Relaxed structures: Mg2Cu4SiGeS6Se2

Hydrostatic pressure was applied to Mg2Cu4SiGeS6Se2. The atoms and the lattice relaxed at each pressure.

Mg2Cu4SiGeS6Se2 (Cm), relaxed in r2SCAN (VASP):
{"group": "Cm", "cell": {"a": 10.489, "b": 7.74, "c": 7.75, "beta": 90.5}, "sites": [["Cu", "4b", 0.0001, 0.236, 0.0025], ["Cu", "4b", 0.4997, 0.2352, 0.4974], ["Ge", "2a", 0.2582, 0.5, 0.7433], ["Mg", "2a", 0.263, 0, 0.7559], ["Mg", "2a", 0.2646, 0.5, 0.2556], ["S", "2a", 0.1293, 0.5, 0.5105], ["S", "2a", 0.1334, 0, 0.0209], ["S", "4b", 0.3811, 0.2232, 0.2471], ["S", "4b", 0.3885, 0.2688, 0.7476], ["Se", "2a", 0.1232, 0.5, 0.9854], ["Se", "2a", 0.127, 0, 0.4766], ["Si", "2a", 0.2579, 0, 0.2429]]}

Mg2Cu4SiGeS6Se2 (Cm), relaxed in PBEsol (VASP):
{"group": "Cm", "cell": {"a": 10.374, "b": 7.732, "c": 7.728, "beta": 90.54}, "sites": [["Cu", "4b", 0.0001, 0.2361, 0.0024], ["Cu", "4b", 0.4996, 0.2356, 0.498], ["Ge", "2a", 0.2581, 0.5, 0.7428], ["Mg", "2a", 0.2635, 0, 0.7562], ["Mg", "2a", 0.2659, 0.5, 0.2555], ["S", "2a", 0.1271, 0.5, 0.5093], ["S", "2a", 0.1308, 0, 0.0203], ["S", "4b", 0.3833, 0.223, 0.2471], ["S", "4b", 0.3905, 0.2688, 0.7477], ["Se", "2a", 0.1209, 0.5, 0.9857], ["Se", "2a", 0.1243, 0, 0.4771], ["Si", "2a", 0.2576, 0, 0.2429]]}

Mg2Cu4SiGeS6Se2 (Cm), at 5 GPa, relaxed in r2SCAN (VASP):
{"group": "Cm", "cell": {"a": 10.225, "b": 7.619, "c": 7.621, "beta": 90.47}, "sites": [["Cu", "4b", 0.4996, 0.2353, 0.4978], ["Cu", "4b", 0.4999, 0.2644, 0.0029], ["Ge", "2a", 0.2578, 0.5, 0.7428], ["Mg", "2a", 0.2628, 0, 0.7556], ["Mg", "2a", 0.2673, 0.5, 0.2547], ["S", "2a", 0.1294, 0.5, 0.5078], ["S", "2a", 0.1323, 0, 0.0192], ["S", "4b", 0.3819, 0.2236, 0.2474], ["S", "4b", 0.3889, 0.2677, 0.7479], ["Se", "2a", 0.1227, 0.5, 0.987], ["Se", "2a", 0.1252, 0, 0.4783], ["Si", "2a", 0.2572, 0, 0.243]]}

Mg2Cu4SiGeS6Se2 (Cm), at 5 GPa, relaxed in PBEsol (VASP):
{"group": "Cm", "cell": {"a": 10.103, "b": 7.622, "c": 7.603, "beta": 90.53}, "sites": [["Cu", "4b", 0.4995, 0.2355, 0.4983], ["Cu", "4b", 0.4999, 0.2642, 0.0027], ["Ge", "2a", 0.2574, 0.5, 0.7427], ["Mg", "2a", 0.2637, 0, 0.7557], ["Mg", "2a", 0.2694, 0.5, 0.2551], ["S", "2a", 0.1276, 0.5, 0.5066], ["S", "2a", 0.1298, 0, 0.0181], ["S", "4b", 0.3838, 0.2232, 0.2473], ["S", "4b", 0.3905, 0.2679, 0.7479], ["Se", "2a", 0.1207, 0.5, 0.988], ["Se", "2a", 0.1227, 0, 0.4788], ["Si", "2a", 0.2567, 0, 0.2428]]}

Mg2Cu4SiGeS6Se2 (Cm), at 10 GPa, relaxed in r2SCAN (VASP):
{"group": "Cm", "cell": {"a": 9.991, "b": 7.542, "c": 7.519, "beta": 90.48}, "sites": [["Cu", "4b", 0, 0.2361, 0.0031], ["Cu", "4b", 0.4998, 0.2351, 0.4981], ["Ge", "2a", 0.2576, 0.5, 0.7427], ["Mg", "2a", 0.2627, 0, 0.7552], ["Mg", "2a", 0.2707, 0.5, 0.2545], ["S", "2a", 0.1298, 0.5, 0.5055], ["S", "2a", 0.1307, 0, 0.0173], ["S", "4b", 0.3822, 0.2233, 0.2476], ["S", "4b", 0.3889, 0.2666, 0.7481], ["Se", "2a", 0.1227, 0.5, 0.9891], ["Se", "2a", 0.1233, 0, 0.4795], ["Si", "2a", 0.2561, 0, 0.2428]]}

Mg2Cu4SiGeS6Se2 (Cm), at 10 GPa, relaxed in PBEsol (VASP):
{"group": "Cm", "cell": {"a": 9.837, "b": 7.565, "c": 7.508, "beta": 90.48}, "sites": [["Cu", "4b", 0.4997, 0.2331, 0.5002], ["Cu", "4b", 0.4999, 0.2634, 0.0045], ["Ge", "2a", 0.2573, 0.5, 0.7419], ["Mg", "2a", 0.2628, 0, 0.7524], ["Mg", "2a", 0.2761, 0.5, 0.2524], ["S", "2a", 0.1283, 0, 0.0148], ["S", "2a", 0.1302, 0.5, 0.502], ["S", "4b", 0.3838, 0.2214, 0.2489], ["S", "4b", 0.39, 0.2664, 0.7495], ["Se", "2a", 0.1185, 0, 0.4785], ["Se", "2a", 0.1211, 0.5, 0.9901], ["Si", "2a", 0.2544, 0, 0.2419]]}

Mg2Cu4SiGeS6Se2 (Cm), at 15 GPa, relaxed in r2SCAN (VASP):
{"group": "Cm", "cell": {"a": 9.339, "b": 7.703, "c": 7.44, "beta": 90.34}, "sites": [["Cu", "4b", 0.0012, 0.255, 0.0082], ["Cu", "4b", 0.0022, 0.2906, 0.5074], ["Ge", "2a", 0.2652, 0.5, 0.7439], ["Mg", "2a", 0.2409, 0, 0.737], ["Mg", "2a", 0.3275, 0.5, 0.2518], ["S", "2a", 0.1083, 0, 0.0077], ["S", "2a", 0.1544, 0.5, 0.4888], ["S", "4b", 0.3777, 0.206, 0.254], ["S", "4b", 0.3842, 0.2524, 0.7532], ["Se", "2a", 0.088, 0, 0.4643], ["Se", "2a", 0.142, 0.5, 0.007], ["Si", "2a", 0.2386, 0, 0.2343]]}

Mg2Cu4SiGeS6Se2 (Cm), at 15 GPa, relaxed in PBEsol (VASP):
{"group": "Cm", "cell": {"a": 9.098, "b": 7.756, "c": 7.335, "beta": 91.21}, "sites": [["Cu", "4b", 0.0009, 0.2477, 0.9741], ["Cu", "4b", 0.0077, 0.2979, 0.4769], ["Ge", "2a", 0.2612, 0.5, 0.2673], ["Mg", "2a", 0.2518, 0, 0.2976], ["Mg", "2a", 0.3424, 0.5, 0.7907], ["S", "2a", 0.115, 0, 0.0091], ["S", "2a", 0.1634, 0.5, 0.532], ["S", "4b", 0.372, 0.2073, 0.7246], ["S", "4b", 0.3823, 0.2548, 0.2305], ["Se", "2a", 0.07, 0, 0.5423], ["Se", "2a", 0.1298, 0.5, 0.9969], ["Si", "2a", 0.236, 0, 0.7718]]}

Mg2Cu4SiGeS6Se2 (Cm), at 20 GPa, relaxed in r2SCAN (VASP):
{"group": "Cm", "cell": {"a": 9.054, "b": 7.705, "c": 7.315, "beta": 90.52}, "sites": [["Cu", "4b", 0.0074, 0.2997, 0.4828], ["Cu", "4b", 0.4996, 0.2446, 0.9814], ["Ge", "2a", 0.2632, 0.5, 0.2661], ["Mg", "2a", 0.2416, 0, 0.2773], ["Mg", "2a", 0.3478, 0.5, 0.7801], ["S", "2a", 0.1063, 0, 0.9979], ["S", "2a", 0.166, 0.5, 0.531], ["S", "4b", 0.3723, 0.2057, 0.7321], ["S", "4b", 0.3816, 0.2513, 0.2385], ["Se", "2a", 0.0748, 0, 0.5364], ["Se", "2a", 0.1392, 0.5, 0.9949], ["Si", "2a", 0.2348, 0, 0.7664]]}

Mg2Cu4SiGeS6Se2 (Cm), at 20 GPa, relaxed in PBEsol (VASP):
{"group": "Cm", "cell": {"a": 8.917, "b": 7.789, "c": 7.056, "beta": 92.3}, "sites": [["Cu", "4b", 0.0087, 0.2402, 0.9634], ["Cu", "4b", 0.0126, 0.2906, 0.4669], ["Ge", "2a", 0.2591, 0.5, 0.2676], ["Mg", "2a", 0.2791, 0, 0.3422], ["Mg", "2a", 0.3464, 0.5, 0.802], ["S", "2a", 0.1234, 0, 0.0354], ["S", "2a", 0.1584, 0.5, 0.5377], ["S", "4b", 0.3621, 0.209, 0.7133], ["S", "4b", 0.3731, 0.2555, 0.2153], ["Se", "2a", 0.0617, 0, 0.5428], ["Se", "2a", 0.1202, 0.5, 0.9897], ["Si", "2a", 0.2338, 0, 0.7844]]}
